Relaxed structures: Ta6C2N

One point defect at a time was put into Ta6C2N: C vacancy (site 2 of 2); Ta vacancy; N interstitial. The perfect cell has 27 atoms. Its lattice was held, and the atoms relaxed.

A neutral C vacancy (site 2 of 2) in Ta6C2N (P312), 27-atom cell, relaxed in PBE:
{"group": "R32", "cell": {"a": 9.317, "c": 14.831}, "sites": [["C", "6c", 0, 0, 0.3335], ["C", "9e", 0, 0.3346, 0.5], ["N", "9e", 0, 0.6644, 0.5], ["Ta", "18f", 0.106, 0.5526, 0.748], ["Ta", "18f", 0.1086, 0.5552, 0.0828], ["Ta", "18f", 0.1092, 0.5548, 0.4153]]}

A neutral Ta vacancy in Ta6C2N (P312), 27-atom cell, relaxed in PBE:
26
Lattice="2.6897 -4.6587 -4.9438 -5.3794 0 -4.9438 2.6897 4.6587 -4.9438" pbc="T T T"
Ta 1.836 0.049 -11.158
Ta -0.901 -1.567 -11.114
Ta -0.902 1.611 -11.15
C -2.671 -4.618 -9.893
C 0.026 0.043 -9.919
Ta 0.898 -1.602 -8.686
Ta -1.832 -0.008 -8.681
Ta 3.585 0.02 -8.661
Ta -1.777 3.111 -8.66
Ta -1.759 -3.052 -8.617
Ta 0.863 1.488 -8.553
N 0.054 -3.127 -7.47
C -2.685 -1.522 -7.43
C 2.671 -1.546 -7.404
N -2.681 1.547 -7.404
N 2.689 1.547 -7.375
C -0.01 3.106 -7.383
Ta 1.735 -3.08 -6.166
Ta -3.542 -0.021 -6.163
Ta 1.778 0.001 -6.131
Ta -0.894 1.532 -6.138
Ta 1.783 3.098 -6.149
C -0.041 -0.087 -5.006
Ta -1.777 -0.057 -3.756
Ta 0.829 -1.572 -3.746
Ta 0.935 1.618 -3.714

A neutral N interstitial in Ta6C2N (P312), 27-atom cell, relaxed in PBE:
{"group": "R32", "cell": {"a": 9.317, "c": 14.831}, "sites": [["C", "3b", 0, 0, 0.5], ["C", "6c", 0, 0, 0.1737], ["C", "9d", 0, 0.3323, 0], ["N", "3a", 0, 0, 0], ["N", "9d", 0, 0.6685, 0], ["Ta", "18f", 0.1079, 0.5549, 0.917], ["Ta", "18f", 0.1096, 0.5549, 0.2481], ["Ta", "18f", 0.1099, 0.2204, 0.9151]]}
